Relaxed structures: Ba2IrCuAl4

Biaxial strain was applied to Ba2IrCuAl4 in the (100) plane. Positive strain is tensile. Indices refer to the conventional cell of the ordered crystal (Amm2). The atoms and the rest of the lattice relaxed, so that the only stress is the imposed one.

Ba2IrCuAl4 (Amm2), relaxed in PBEsol (VASP):
{"group": "Amm2", "cell": {"a": 7.268, "b": 4.203, "c": 12.057}, "sites": [["Al", "4c", 0.1875, 0, 0.7318], ["Al", "4c", 0.3131, 0, 0.3572], ["Ba", "2a", 0, 0, 0.0008], ["Ba", "2b", 0.5, 0, 0.0844], ["Cu", "2b", 0.5, 0, 0.8168], ["Ir", "2a", 0, 0, 0.2635]]}

Ba2IrCuAl4 (Amm2), -2.4% biaxial strain in the (100) plane, relaxed in r2SCAN (VASP):
{"group": "Amm2", "cell": {"a": 7.417, "b": 4.133, "c": 12.05}, "sites": [["Al", "4c", 0.1867, 0, 0.7344], ["Al", "4c", 0.3152, 0, 0.355], ["Ba", "2a", 0, 0, 0.0031], ["Ba", "2b", 0.5, 0, 0.0816], ["Cu", "2b", 0.5, 0, 0.8126], ["Ir", "2a", 0, 0, 0.2674]]}

Ba2IrCuAl4 (Amm2), -2.4% biaxial strain in the (100) plane, relaxed in PBEsol (VASP):
{"group": "Amm2", "cell": {"a": 7.398, "b": 4.102, "c": 11.769}, "sites": [["Al", "4c", 0.189, 0, 0.7294], ["Al", "4c", 0.3142, 0, 0.3598], ["Ba", "2a", 0, 0, 0.0007], ["Ba", "2b", 0.5, 0, 0.0835], ["Cu", "2b", 0.5, 0, 0.8135], ["Ir", "2a", 0, 0, 0.2675]]}

Ba2IrCuAl4 (Amm2), -1.2% biaxial strain in the (100) plane, relaxed in r2SCAN (VASP):
{"group": "Amm2", "cell": {"a": 7.356, "b": 4.184, "c": 12.198}, "sites": [["Al", "4c", 0.1857, 0, 0.7355], ["Al", "4c", 0.3146, 0, 0.3538], ["Ba", "2a", 0, 0, 0.003], ["Ba", "2b", 0.5, 0, 0.0822], ["Cu", "2b", 0.5, 0, 0.8141], ["Ir", "2a", 0, 0, 0.2655]]}

Ba2IrCuAl4 (Amm2), -1.2% biaxial strain in the (100) plane, relaxed in PBEsol (VASP):
{"group": "Amm2", "cell": {"a": 7.332, "b": 4.152, "c": 11.913}, "sites": [["Al", "4c", 0.1882, 0, 0.7307], ["Al", "4c", 0.3138, 0, 0.3584], ["Ba", "2a", 0, 0, 0.0009], ["Ba", "2b", 0.5, 0, 0.0838], ["Cu", "2b", 0.5, 0, 0.815], ["Ir", "2a", 0, 0, 0.2656]]}

Ba2IrCuAl4 (Amm2), +1.2% biaxial strain in the (100) plane, relaxed in r2SCAN (VASP):
{"group": "Amm2", "cell": {"a": 7.248, "b": 4.286, "c": 12.494}, "sites": [["Al", "4c", 0.1843, 0, 0.7373], ["Al", "4c", 0.3129, 0, 0.3516], ["Ba", "2a", 0, 0, 0.0023], ["Ba", "2b", 0.5, 0, 0.0842], ["Cu", "2b", 0.5, 0, 0.8176], ["Ir", "2a", 0, 0, 0.2615]]}

Ba2IrCuAl4 (Amm2), +1.2% biaxial strain in the (100) plane, relaxed in PBEsol (VASP):
{"group": "Amm2", "cell": {"a": 7.21, "b": 4.253, "c": 12.203}, "sites": [["Al", "4c", 0.1869, 0, 0.7329], ["Al", "4c", 0.3122, 0, 0.356], ["Ba", "2a", 0, 0, 0.0006], ["Ba", "2b", 0.5, 0, 0.0853], ["Cu", "2b", 0.5, 0, 0.8188], ["Ir", "2a", 0, 0, 0.2612]]}

Ba2IrCuAl4 (Amm2), +2.4% biaxial strain in the (100) plane, relaxed in r2SCAN (VASP):
{"group": "Amm2", "cell": {"a": 7.198, "b": 4.336, "c": 12.642}, "sites": [["Al", "4c", 0.1839, 0, 0.7379], ["Al", "4c", 0.3119, 0, 0.3508], ["Ba", "2a", 0, 0, 0.0016], ["Ba", "2b", 0.5, 0, 0.0856], ["Cu", "2b", 0.5, 0, 0.8193], ["Ir", "2a", 0, 0, 0.2596]]}

Ba2IrCuAl4 (Amm2), +2.4% biaxial strain in the (100) plane, relaxed in PBEsol (VASP):
{"group": "Amm2", "cell": {"a": 7.154, "b": 4.304, "c": 12.347}, "sites": [["Al", "4c", 0.1865, 0, 0.7336], ["Al", "4c", 0.3112, 0, 0.3549], ["Ba", "2a", 0, 0, 0.0002], ["Ba", "2b", 0.5, 0, 0.0865], ["Cu", "2b", 0.5, 0, 0.8207], ["Ir", "2a", 0, 0, 0.259]]}

Ba2IrCuAl4 (Amm2), +2.4% biaxial strain in the (100) plane, other dimensions held, relaxed in r2SCAN (VASP):
{"group": "Amm2", "cell": {"a": 7.298, "b": 4.336, "c": 12.642}, "sites": [["Al", "4c", 0.1824, 0, 0.739], ["Al", "4c", 0.3124, 0, 0.3498], ["Ba", "2a", 0, 0, 0.0025], ["Ba", "2b", 0.5, 0, 0.0848], ["Cu", "2b", 0.5, 0, 0.817], ["Ir", "2a", 0, 0, 0.2615]]}

Ba2IrCuAl4 (Amm2), +2.4% biaxial strain in the (100) plane, other dimensions held, relaxed in PBEsol (VASP):
{"group": "Amm2", "cell": {"a": 7.268, "b": 4.304, "c": 12.347}, "sites": [["Al", "4c", 0.1847, 0, 0.7349], ["Al", "4c", 0.3118, 0, 0.3539], ["Ba", "2a", 0, 0, 0.0011], ["Ba", "2b", 0.5, 0, 0.0855], ["Cu", "2b", 0.5, 0, 0.8179], ["Ir", "2a", 0, 0, 0.2614]]}
